Relaxed structures: InN

In InN, every N atom was replaced by P, As or Bi. Each began in the structure of InN, and the atoms and the lattice relaxed within its symmetry.

InN (Fm-3m), relaxed in r2SCAN-L (VASP):
{"group": "Fm-3m", "cell": {"a": 4.678}, "sites": [["In", "4a", 0, 0, 0], ["N", "4b", 0, 0, 0.5]]}

InAs (Fm-3m), relaxed in rSCAN (VASP):
{"group": "Fm-3m", "cell": {"a": 5.685}, "sites": [["As", "4b", 0, 0, 0.5], ["In", "4a", 0, 0, 0]]}

InAs (Fm-3m), relaxed in r2SCAN-L (VASP):
{"group": "Fm-3m", "cell": {"a": 5.714}, "sites": [["As", "4b", 0, 0, 0.5], ["In", "4a", 0, 0, 0]]}

InBi (Fm-3m), unstable to distortion according to a learned potential, relaxed in LDA (VASP):
{"group": "Fm-3m", "cell": {"a": 6.155}, "sites": [["Bi", "4b", 0, 0, 0.5], ["In", "4a", 0, 0, 0]]}

InBi (Fm-3m), unstable to distortion according to a learned potential, relaxed in rSCAN (VASP):
{"group": "Fm-3m", "cell": {"a": 6.276}, "sites": [["Bi", "4b", 0, 0, 0.5], ["In", "4a", 0, 0, 0]]}

InBi (Fm-3m), unstable to distortion according to a learned potential, relaxed in r2SCAN-L (VASP):
{"group": "Fm-3m", "cell": {"a": 6.299}, "sites": [["Bi", "4b", 0, 0, 0.5], ["In", "4a", 0, 0, 0]]}
